Relaxed structures: Ba2SrIn2As4

One point defect at a time was put into Ba2SrIn2As4: As vacancy (3-fold site); Sr vacancy; Ba vacancy. The perfect cell has 36 atoms. Its lattice was held, and the atoms relaxed.

Ba2SrIn2As4 (P-1), relaxed in r2SCAN:
{"group": "P-1", "cell": {"a": 4.365, "b": 7.925, "c": 8.654, "alpha": 108.45, "beta": 104.61, "gamma": 90.0}, "sites": [["As", "2i", 0.2138, 0.2028, 0.4278], ["As", "2i", 0.4763, 0.2685, 0.9526], ["Ba", "2i", 0.1239, 0.5487, 0.2475], ["In", "2i", 0.3319, 0.0141, 0.6638], ["Sr", "1a", 0, 0, 0]]}

Ba2SrIn2As4 (P-1), relaxed in PBEsol:
{"group": "P-1", "cell": {"a": 4.34, "b": 7.739, "c": 8.521, "alpha": 108.05, "beta": 104.75, "gamma": 90.0}, "sites": [["As", "2i", 0.2141, 0.2077, 0.428], ["As", "2i", 0.4781, 0.2772, 0.9562], ["Ba", "2i", 0.1259, 0.5517, 0.2522], ["In", "2i", 0.3329, 0.0129, 0.6658], ["Sr", "1a", 0, 0, 0]]}

A neutral As vacancy (3-fold site) in Ba2SrIn2As4 (P-1), 36-atom cell, relaxed in r2SCAN:
35
Lattice="5.8283 2.1824 7.4536 -8.3737 6.5472 0.0513 -2.5455 -8.7296 7.5049" pbc="T T T"
In -2.894 2.218 0.092
As -5.303 2.202 1.534
As -1.071 2.158 1.976
Ba -3.253 -0.013 3.363
Ba -3.186 4.244 3.438
Ba 0.567 0.003 4.158
Ba -7.664 2.15 4.194
As -1.458 -2.194 5.503
As -1.471 2.178 5.514
As -9.75 -0.014 5.578
As -5.536 0.016 5.931
As 2.751 2.171 5.938
As -5.597 4.379 5.992
In 0.32 -2.197 7.388
In 0.295 2.18 7.415
Sr -2.554 -4.372 7.495
In -8.004 -4.186 7.532
Sr -2.605 -0.038 7.496
Sr -2.501 4.402 7.511
In -5.602 -2.204 7.575
In -8.008 -0.164 7.575
In 2.961 -0.006 7.574
In -5.412 2.167 7.608
As 0.528 -4.357 9.002
As 0.513 -0.011 8.999
As 4.776 0.028 9.445
As -3.857 -2.2 9.504
As -3.603 2.197 9.498
Ba 2.636 -2.161 10.833
Ba -5.704 0.113 10.931
Ba -1.835 -4.338 11.639
Ba -1.819 0.011 11.634
As -3.93 -2.156 12.998
As 0.308 -2.211 13.348
Sr 3.186 -6.542 14.87

A neutral As vacancy (3-fold site) in Ba2SrIn2As4 (P-1), 36-atom cell, relaxed in PBEsol:
35
Lattice="5.7704 2.17 7.3229 -8.2406 6.5099 0.0113 -2.4701 -8.6799 7.3342" pbc="T T T"
In -2.843 2.212 0.073
As -5.236 2.204 1.508
As -1.034 2.149 1.979
Ba -3.204 -0.011 3.258
Ba -3.155 4.224 3.326
Ba 0.638 0.004 4.06
Ba -7.494 2.135 4.086
As -1.407 -2.179 5.31
As -1.424 2.161 5.326
As -9.579 -0.018 5.358
As -5.414 0.005 5.768
As 2.741 2.164 5.793
As -5.467 4.347 5.809
In 0.334 -2.187 7.241
Sr -2.47 -4.348 7.32
Sr -2.514 -0.038 7.323
In 0.303 2.171 7.273
Sr -2.432 4.378 7.33
In -7.882 -4.135 7.356
In -5.442 -2.191 7.405
In -7.876 -0.193 7.408
In 2.958 -0.005 7.421
In -5.28 2.15 7.426
As 0.543 -4.345 8.847
As 0.533 -0.012 8.847
As 4.754 0.024 9.322
As -3.479 2.185 9.336
As -3.711 -2.187 9.361
Ba 2.617 -2.152 10.593
Ba -5.591 0.11 10.654
Ba -1.731 -4.314 11.4
Ba -1.711 0.01 11.401
As -3.829 -2.14 12.633
As 0.362 -2.183 13.048
Sr 3.192 -6.505 14.565

A neutral Sr vacancy in Ba2SrIn2As4 (P-1), 36-atom cell, relaxed in r2SCAN:
{"group": "P-1", "cell": {"a": 9.71, "b": 10.63, "c": 11.79, "alpha": 73.57, "beta": 78.89, "gamma": 70.69}, "sites": [["As", "2i", 0.0053, 0.974, 0.2813], ["As", "2i", 0.0091, 0.4313, 0.1856], ["As", "2i", 0.2384, 0.356, 0.5436], ["As", "2i", 0.24, 0.742, 0.0043], ["As", "2i", 0.2602, 0.7919, 0.4604], ["As", "2i", 0.2639, 0.1674, 0.9426], ["As", "2i", 0.489, 0.9165, 0.6919], ["As", "2i", 0.4897, 0.4572, 0.7808], ["Ba", "2i", 0.1188, 0.6349, 0.3146], ["Ba", "2i", 0.1364, 0.1328, 0.4369], ["Ba", "2i", 0.3634, 0.8925, 0.1723], ["Ba", "2i", 0.3816, 0.3721, 0.0762], ["In", "2i", 0.0035, 0.6723, 0.998], ["In", "2i", 0.2089, 0.9977, 0.8416], ["In", "2i", 0.261, 0.3863, 0.7551], ["In", "2i", 0.4915, 0.1559, 0.5229], ["Sr", "1h", 0.5, 0.5, 0.5], ["Sr", "2i", 0.2452, 0.7357, 0.7325]]}

A neutral Sr vacancy in Ba2SrIn2As4 (P-1), 36-atom cell, relaxed in PBEsol:
{"group": "P-1", "cell": {"a": 9.572, "b": 10.502, "c": 11.629, "alpha": 72.82, "beta": 79.33, "gamma": 70.63}, "sites": [["As", "2i", 0.0106, 0.427, 0.1886], ["As", "2i", 0.0204, 0.9679, 0.2883], ["As", "2i", 0.2382, 0.3588, 0.542], ["As", "2i", 0.2442, 0.7408, 0.0057], ["As", "2i", 0.2471, 0.7965, 0.4562], ["As", "2i", 0.2651, 0.1667, 0.9445], ["As", "2i", 0.4861, 0.9154, 0.6931], ["As", "2i", 0.4944, 0.4596, 0.7803], ["Ba", "2i", 0.1176, 0.6329, 0.3108], ["Ba", "2i", 0.1393, 0.1372, 0.4376], ["Ba", "2i", 0.3699, 0.8899, 0.172], ["Ba", "2i", 0.3793, 0.3722, 0.0747], ["In", "2i", 0.0043, 0.6727, 0.9975], ["In", "2i", 0.2035, 0.0017, 0.8389], ["In", "2i", 0.261, 0.3901, 0.7549], ["In", "2i", 0.4951, 0.1567, 0.5225], ["Sr", "1h", 0.5, 0.5, 0.5], ["Sr", "2i", 0.2435, 0.7386, 0.7315]]}

A neutral Ba vacancy in Ba2SrIn2As4 (P-1), 36-atom cell, relaxed in r2SCAN:
35
Lattice="5.8283 2.1824 7.4536 -8.3737 6.5472 0.0513 -2.5455 -8.7296 7.5049" pbc="T T T"
Sr 0.075 0.003 0.158
In -2.853 2.185 0.164
As -5.338 2.159 1.485
As -1.034 2.241 2.02
Ba -2.981 0.007 3.449
Ba -3.316 4.377 3.384
Ba -7.684 2.376 4.152
As -1.647 -2.228 5.535
As -9.911 -0.005 5.525
As -1.67 2.24 5.551
As -5.554 0.03 6.007
As 2.79 2.212 6.024
As -5.591 4.324 6.068
In 0.315 -2.132 7.254
In -8.015 0.017 7.347
In 0.315 2.138 7.252
Sr -2.548 -4.377 7.527
Sr -2.547 -0.009 7.545
Sr -2.553 4.384 7.542
In -5.378 -2.185 7.613
In 2.958 -0.003 7.584
In -5.365 2.185 7.679
As 0.503 -4.351 8.933
As -7.802 -2.178 8.947
As 0.474 0.007 8.935
As 4.768 -0.045 9.46
As -3.591 -2.194 9.557
As -3.563 2.165 9.603
Ba 2.546 -2.18 10.822
Ba -5.842 -0.027 10.93
Ba -1.874 -4.548 11.616
Ba -1.835 -0.006 11.632
As -4.085 -2.173 12.987
As 0.241 -2.204 13.441
In -2.207 -2.204 14.818

A neutral Ba vacancy in Ba2SrIn2As4 (P-1), 36-atom cell, relaxed in PBEsol:
35
Lattice="5.7704 2.17 7.3229 -8.2406 6.5099 0.0113 -2.4701 -8.6799 7.3342" pbc="T T T"
Sr 0.067 0.004 0.128
In -2.783 2.175 0.154
As -5.266 2.133 1.457
As -0.978 2.216 2.035
Ba -2.98 0.004 3.326
Ba -3.272 4.335 3.268
Ba -7.522 2.333 4.059
As -1.625 -2.207 5.361
As -1.645 2.223 5.368
As -5.42 0.032 5.823
As 2.798 2.199 5.887
As -5.455 4.304 5.884
In 0.329 -2.116 7.097
In 0.328 2.12 7.09
In -7.873 0.015 7.16
Sr -2.471 -4.351 7.359
In -5.235 -2.174 7.429
Sr -2.472 -0.009 7.384
In 2.974 -0.005 7.445
Sr -2.472 4.359 7.37
In -5.215 2.174 7.485
As 0.52 -4.319 8.77
As -7.662 -2.167 8.76
As 0.494 0.011 8.777
As 4.77 -0.032 9.344
As -3.484 -2.183 9.428
As -3.452 2.152 9.461
Ba 2.538 -2.163 10.576
Ba -5.73 -0.022 10.633
Ba -1.759 -4.491 11.389
Ba -1.713 0 11.412
As -3.962 -2.164 12.609
As -3.966 2.171 12.61
As 0.317 -2.196 13.133
In -2.123 -2.191 14.501
